Relaxed structures: YZr3C2S2

Films of YZr3C2S2 with (11-20) faces were cut to different thicknesses. Each has the bulk's composition, and bare surfaces. The in-plane lattice was held at the bulk's, and all atoms relaxed.

YZr3C2S2 (P3m1), relaxed in PBEsol:
{"group": "P3m1", "cell": {"a": 3.439, "c": 12.323}, "sites": [["C", "1c", "2/3", "1/3", 0.4001], ["C", "1c", "2/3", "1/3", 0.8836], ["S", "1a", 0, 0, 0.6434], ["S", "1b", "1/3", "2/3", 0.1591], ["Y", "1a", 0, 0, 0.0001], ["Zr", "1a", 0, 0, 0.3013], ["Zr", "1b", "1/3", "2/3", 0.4984], ["Zr", "1b", "1/3", "2/3", 0.7895]]}

The (11-20) surface of YZr3C2S2 (P3m1), 3.4 Å film, relaxed in r2SCAN:
16
Lattice="12.4246 0 0 0 6.0295 0 0 0 14.7196" pbc="T T F"
S 4.428 2.396 5.882
S 10.559 1.447 6.197
Y 12.316 3.534 6.615
C 7.38 4.863 6.836
C 1.427 5.296 6.875
Zr 5.923 0.518 7.022
Zr 8.835 3.221 7.098
Zr 2.861 0.833 7.263
Zr 2.861 3.848 7.457
Zr 8.835 0.206 7.622
Zr 5.923 3.533 7.697
C 1.427 2.281 7.844
C 7.38 1.848 7.883
Y 12.316 0.519 8.105
S 10.559 4.462 8.522
S 4.428 5.411 8.837

The (11-20) surface of YZr3C2S2 (P3m1), 3.4 Å film, relaxed in PBEsol:
16
Lattice="12.3228 0 0 0 5.9566 0 0 0 14.7196" pbc="T T F"
S 4.398 2.382 5.902
S 10.491 1.404 6.196
Y 12.195 3.522 6.596
C 7.32 4.76 6.841
C 1.395 5.286 6.872
Zr 5.875 0.481 6.989
Zr 8.784 3.141 7.109
Zr 2.833 0.866 7.302
Zr 2.833 3.844 7.417
Zr 8.784 0.163 7.611
Zr 5.875 3.459 7.73
C 1.395 2.307 7.848
C 7.32 1.781 7.879
Y 12.195 0.544 8.123
S 10.491 4.382 8.524
S 4.398 5.36 8.818

The (11-20) surface of YZr3C2S2 (P3m1), 5.2 Å film, relaxed in r2SCAN:
24
Lattice="12.4246 0 0 0 6.0295 0 0 0 16.4392" pbc="T T F"
S 10.491 1.267 6.237
S 4.431 2.738 6.26
Y 0.068 3.15 6.407
Zr 6.257 0.807 6.682
Zr 2.61 0.882 6.664
Zr 8.647 3.14 6.686
C 7.465 4.991 6.657
C 1.456 5.096 6.678
Zr 8.752 0.029 8.22
Y 12.288 0.127 8.22
C 7.459 1.971 8.22
C 1.339 2.082 8.22
Zr 6.138 3.914 8.22
Zr 2.578 4.049 8.22
S 10.519 4.064 8.22
S 4.417 5.944 8.22
Zr 6.257 0.807 9.757
Zr 2.61 0.882 9.776
Zr 8.647 3.14 9.753
C 7.465 4.991 9.782
C 1.456 5.096 9.761
Y 0.068 3.15 10.032
S 10.491 1.267 10.202
S 4.431 2.738 10.179

The (11-20) surface of YZr3C2S2 (P3m1), 5.2 Å film, relaxed in PBEsol:
24
Lattice="12.3228 0 0 0 5.9566 0 0 0 16.4392" pbc="T T F"
S 10.398 1.231 6.292
S 4.385 2.74 6.328
Y 0.075 3.086 6.426
Zr 6.199 0.831 6.68
Zr 2.59 0.88 6.654
Zr 8.575 3.085 6.683
C 7.399 4.943 6.669
C 1.447 5.026 6.685
Zr 8.691 0.036 8.22
Y 12.193 0.095 8.22
C 1.348 2.026 8.22
C 7.396 1.957 8.22
Zr 6.08 3.884 8.22
Zr 2.588 3.987 8.22
S 10.411 3.983 8.22
S 4.38 5.911 8.22
Zr 6.199 0.831 9.759
Zr 2.59 0.88 9.785
Zr 8.575 3.085 9.757
C 7.399 4.943 9.77
C 1.447 5.026 9.755
Y 0.075 3.086 10.014
S 10.398 1.231 10.147
S 4.385 2.74 10.111

The (11-20) surface of YZr3C2S2 (P3m1), 6.9 Å film, relaxed in r2SCAN:
32
Lattice="12.4246 0 0 0 6.0295 0 0 0 18.1588" pbc="T T F"
S 10.449 1.245 6.226
S 4.433 2.784 6.323
Y 0.023 3.156 6.43
Zr 6.238 0.813 6.73
Zr 8.647 3.15 6.69
C 7.473 5.011 6.666
C 1.469 5.092 6.671
Zr 2.654 0.884 6.759
Y 12.346 0.091 8.131
C 1.346 2.036 8.063
Zr 2.631 3.959 8.084
S 10.508 4.079 8.137
Zr 8.722 0.02 8.212
C 7.477 1.99 8.186
Zr 6.202 3.959 8.221
S 4.419 5.948 8.258
Zr 6.202 0.945 9.937
S 4.419 2.933 9.901
Zr 8.722 3.035 9.947
S 10.508 1.064 10.022
Y 12.346 3.106 10.027
C 7.477 5.005 9.973
Zr 2.631 0.944 10.075
C 1.346 5.05 10.096
Zr 6.238 3.827 11.428
Zr 2.654 3.899 11.4
Zr 8.647 0.135 11.469
C 7.473 1.996 11.493
C 1.469 2.077 11.488
Y 0.023 0.142 11.729
S 4.433 5.799 11.836
S 10.449 4.26 11.933

The (11-20) surface of YZr3C2S2 (P3m1), 6.9 Å film, relaxed in PBEsol:
32
Lattice="12.3228 0 0 0 5.9566 0 0 0 18.1588" pbc="T T F"
S 10.354 1.208 6.289
S 4.403 2.768 6.381
Y 0.031 3.096 6.465
Zr 8.589 3.095 6.713
C 1.454 5.029 6.678
C 7.409 4.956 6.688
Zr 6.173 0.829 6.754
Zr 2.636 0.883 6.772
Y 12.246 0.073 8.148
C 1.338 2.006 8.104
Zr 2.609 3.924 8.127
Zr 8.666 0.025 8.214
C 7.414 1.971 8.208
Zr 6.138 3.917 8.222
S 10.416 4.012 8.154
S 4.381 5.889 8.276
Zr 6.138 0.938 9.937
S 4.381 2.911 9.882
Zr 8.666 3.003 9.945
Zr 2.609 0.945 10.032
S 10.416 1.034 10.005
Y 12.246 3.052 10.01
C 7.414 4.949 9.95
C 1.338 4.985 10.055
Zr 8.589 0.117 11.446
Zr 6.173 3.807 11.405
Zr 2.636 3.861 11.387
C 7.409 1.978 11.471
C 1.454 2.051 11.481
Y 0.031 0.118 11.693
S 4.403 5.747 11.777
S 10.354 4.186 11.87

The (11-20) surface of YZr3C2S2 (P3m1), 8.6 Å film, relaxed in r2SCAN:
40
Lattice="12.4246 0 0 0 6.0295 0 0 0 19.8784" pbc="T T F"
S 10.446 1.243 6.19
S 4.455 2.779 6.292
Y 0.06 3.141 6.392
C 1.487 5.099 6.621
Zr 6.247 0.84 6.717
Zr 2.666 0.888 6.721
Zr 8.633 3.11 6.677
C 7.455 5 6.705
Y 12.359 0.068 8.116
C 1.359 2.057 8.078
S 10.498 4.047 8.127
Zr 8.733 0.021 8.169
C 7.48 1.992 8.215
Zr 2.586 4.034 8.174
Zr 6.171 3.951 8.178
S 4.415 5.979 8.25
Zr 2.597 0.956 9.939
Zr 6.256 0.972 9.939
S 10.483 1.052 9.939
Y 0.008 3.036 9.939
S 4.384 2.959 9.939
Zr 8.676 3.031 9.939
C 1.39 5.023 9.939
C 7.481 5.014 9.939
S 4.415 5.979 11.628
Zr 8.733 0.021 11.709
C 7.48 1.992 11.664
Zr 2.586 4.034 11.704
Zr 6.171 3.951 11.701
Y 12.359 0.068 11.763
C 1.359 2.057 11.8
S 10.498 4.047 11.752
Zr 6.247 0.84 13.161
Zr 2.666 0.888 13.158
Zr 8.633 3.11 13.202
C 7.455 5 13.173
C 1.487 5.099 13.257
Y 0.06 3.141 13.486
S 4.455 2.779 13.586
S 10.446 1.243 13.688

The (11-20) surface of YZr3C2S2 (P3m1), 8.6 Å film, relaxed in PBEsol:
40
Lattice="12.3228 0 0 0 5.9566 0 0 0 19.8784" pbc="T T F"
S 10.351 1.211 6.26
S 4.421 2.767 6.355
Y 0.061 3.084 6.435
C 1.478 5.031 6.648
Zr 2.648 0.886 6.739
Zr 8.58 3.073 6.718
C 7.39 4.947 6.73
Zr 6.175 0.844 6.759
Y 12.257 0.053 8.141
C 1.355 2.02 8.115
Zr 8.671 0.022 8.196
C 7.416 1.973 8.232
Zr 6.116 3.914 8.209
Zr 2.579 3.98 8.202
S 10.41 3.987 8.16
S 4.372 5.914 8.28
Zr 2.575 0.955 9.939
Zr 6.19 0.964 9.939
S 10.397 1.033 9.939
S 4.349 2.929 9.939
Y 0.002 2.993 9.939
Zr 8.621 2.997 9.939
C 1.372 4.965 9.939
C 7.418 4.957 9.939
C 7.416 1.973 11.646
S 4.372 5.914 11.598
Zr 8.671 0.022 11.683
Y 12.257 0.053 11.737
Zr 6.116 3.914 11.669
Zr 2.579 3.98 11.676
S 10.41 3.987 11.718
C 1.355 2.02 11.764
Zr 6.175 0.844 13.119
Zr 2.648 0.886 13.14
C 7.39 4.947 13.148
Zr 8.58 3.073 13.161
C 1.478 5.031 13.231
Y 0.061 3.084 13.444
S 4.421 2.767 13.523
S 10.351 1.211 13.618
